Relaxed structures: CuGeO3

The amount of Bi in CuGeO3 was varied, by putting it in place of one Ge atom in cells of 40 and 20 atoms. In each cell the atoms and the lattice relaxed.

Bi substituting for Ge in CuGeO3 (Pmma), 12.5% Bi, spin-polarized, not the ground state, relaxed in r2SCAN+D3(BJ):
{"group": "Amm2", "cell": {"a": 8.202, "b": 11.943, "c": 9.768}, "sites": [["Bi", "2a", 0, 0, 0.1209], ["Cu", "8f", 0.2507, 0.1272, 0.3734], ["Cu", "8f", 0.2526, 0.1243, 0.8712], ["Ge", "2a", 0, 0, 0.5825], ["Ge", "2b", 0.5, 0, 0.1561], ["Ge", "2b", 0.5, 0, 0.6551], ["Ge", "4d", 0, 0.2429, 0.5915], ["Ge", "4e", 0.5, 0.2496, 0.6582], ["O", "4c", 0.1726, 0, 0.4779], ["O", "4c", 0.1872, 0, 0.9791], ["O", "4c", 0.3246, 0, 0.2596], ["O", "4c", 0.3256, 0, 0.757], ["O", "4d", 0, 0.1181, 0.6881], ["O", "4d", 0, 0.1571, 0.2241], ["O", "4e", 0.5, 0.1256, 0.5561], ["O", "4e", 0.5, 0.1257, 0.0584], ["O", "8f", 0.1742, 0.2484, 0.9878], ["O", "8f", 0.3287, 0.2492, 0.7639]]}

Bi substituting for Ge in CuGeO3 (Pmma), 12.5% Bi, spin-polarized, not the ground state, relaxed in rVV10:
{"group": "Amm2", "cell": {"a": 8.321, "b": 12.211, "c": 9.926}, "sites": [["Bi", "2a", 0, 0, 0.1257], ["Cu", "8f", 0.2485, 0.1276, 0.3718], ["Cu", "8f", 0.2524, 0.124, 0.8715], ["Ge", "2a", 0, 0, 0.5802], ["Ge", "2b", 0.5, 0, 0.1558], ["Ge", "2b", 0.5, 0, 0.6544], ["Ge", "4d", 0, 0.2434, 0.5936], ["Ge", "4e", 0.5, 0.2492, 0.6589], ["O", "4c", 0.1755, 0, 0.4763], ["O", "4c", 0.1903, 0, 0.9757], ["O", "4c", 0.322, 0, 0.2587], ["O", "4c", 0.3236, 0, 0.757], ["O", "4d", 0, 0.1167, 0.6863], ["O", "4d", 0, 0.1622, 0.2286], ["O", "4e", 0.5, 0.1257, 0.5555], ["O", "4e", 0.5, 0.1263, 0.0587], ["O", "8f", 0.1769, 0.248, 0.988], ["O", "8f", 0.3267, 0.2482, 0.765]]}

Bi substituting for Ge in CuGeO3 (Pmma), 25% Bi, spin-polarized, not the ground state, relaxed in r2SCAN+D3(BJ):
{"group": "Amm2", "cell": {"a": 8.184, "b": 6.051, "c": 9.809}, "sites": [["Bi", "2a", 0, 0, 0.9811], ["Cu", "8f", 0.2573, 0.2496, 0.7452], ["Ge", "2a", 0, 0, 0.4697], ["Ge", "2b", 0.5, 0, 0.0278], ["Ge", "2b", 0.5, 0, 0.5285], ["O", "4c", 0.1711, 0, 0.36], ["O", "4c", 0.2017, 0, 0.8543], ["O", "4c", 0.3257, 0, 0.1334], ["O", "4c", 0.3276, 0, 0.632], ["O", "4d", 0, 0.2108, 0.5954], ["O", "4e", 0.5, 0.2495, 0.431]]}

Bi substituting for Ge in CuGeO3 (Pmma), 25% Bi, spin-polarized, not the ground state, relaxed in rVV10:
{"group": "Amm2", "cell": {"a": 8.314, "b": 6.181, "c": 9.97}, "sites": [["Bi", "2a", 0, 0, 0.9816], ["Cu", "8f", 0.2578, 0.2494, 0.7453], ["Ge", "2a", 0, 0, 0.4704], ["Ge", "2b", 0.5, 0, 0.0283], ["Ge", "2b", 0.5, 0, 0.5286], ["O", "4c", 0.1735, 0, 0.3596], ["O", "4c", 0.2046, 0, 0.8524], ["O", "4c", 0.3234, 0, 0.1338], ["O", "4c", 0.3258, 0, 0.6323], ["O", "4d", 0, 0.2096, 0.596], ["O", "4e", 0.5, 0.2495, 0.4306]]}
